Relaxed structures: CuInSeS

The Cu and In atoms of CuInSeS were arranged in different patterns on the sites that they share. All patterns used one cell of 16 atoms with 8 of these sites, and the atoms and the lattice relaxed.

CuInSeS (Cc), P1 order with 67% unlike pairs, relaxed in r2SCAN:
{"group": "Cc", "cell": {"a": 8.006, "b": 8.01, "c": 6.958, "beta": 125.08}, "sites": [["Cu", "4a", 0.1354, 0.3914, 0.9996], ["In", "4a", 0.1162, 0.1292, 0.5001], ["S", "4a", 0.2344, 0.3872, 0.7499], ["Se", "4a", 0.264, 0.1418, 0.2503]]}

CuInSeS (Cc), P1 order with 67% unlike pairs, relaxed in PBEsol:
{"group": "Cc", "cell": {"a": 7.946, "b": 7.956, "c": 6.907, "beta": 125.06}, "sites": [["Cu", "4a", 0.1149, 0.3913, 0.0004], ["In", "4a", 0.1338, 0.1291, 0.4997], ["S", "4a", 0.0178, 0.3895, 0.2502], ["Se", "4a", 0.4836, 0.3558, 0.2496]]}

CuInSeS (P1), P1 order with 58% unlike pairs, relaxed in r2SCAN:
16
Lattice="-2.8461 -2.8425 -5.6522 -2.8355 -2.8545 5.6529 -5.6832 5.6987 -0.0112" pbc="T T T"
Cu -5.698 0.078 -5.568
S -7.113 1.453 -4.404
Se -4.157 -1.308 -4.338
In -8.467 0.084 -2.841
In -5.884 2.864 -2.705
Se -4.068 1.446 -1.453
S -7.171 -1.536 -1.361
S -1.514 -1.311 -1.315
Se -4.302 -4.305 -1.205
Cu -2.909 -2.611 -0.117
In -5.558 -0.098 -0.022
Cu -5.801 5.536 0.049
Se -7.218 1.494 1.288
S -4.263 -1.614 1.445
In -2.756 -0.029 2.694
Cu -5.532 -2.962 2.823

CuInSeS (P1), P1 order with 58% unlike pairs, relaxed in PBEsol:
16
Lattice="-2.8241 -2.8199 -5.6063 -2.8145 -2.8356 5.6095 -5.6408 5.6577 -0.0126" pbc="T T T"
Cu -5.655 0.082 -5.527
S -7.061 1.447 -4.398
Se -4.11 -1.283 -4.316
In -8.398 0.084 -2.818
In -5.843 2.842 -2.68
Se -4.01 1.435 -1.445
S -7.129 -1.543 -1.337
S -1.516 -1.288 -1.291
Se -4.272 -4.276 -1.169
Cu -2.886 -2.599 -0.11
In -5.518 -0.096 -0.018
Cu -5.753 5.499 0.044
Se -7.185 1.5 1.262
S -4.23 -1.627 1.438
In -2.732 -0.029 2.672
Cu -5.492 -2.936 2.805

CuInSeS (C2), P1 order with 50% unlike pairs, relaxed in PBEsol:
{"group": "C2", "cell": {"a": 8.0, "b": 11.208, "c": 7.994, "beta": 90.09}, "sites": [["Cu", "4c", 0.0174, 0.4907, 0.2214], ["Cu", "4c", 0.2235, 0.254, 0.9867], ["In", "4c", 0.0048, 0.0101, 0.7668], ["In", "4c", 0.2355, 0.2433, 0.5065], ["S", "2a", 0, 0.3721, 0], ["S", "2b", 0, 0.8771, 0.5], ["S", "4c", 0.2303, 0.6255, 0.2297], ["Se", "2a", 0, 0.8512, 0], ["Se", "2b", 0, 0.4023, 0.5], ["Se", "4c", 0.2247, 0.625, 0.7707]]}
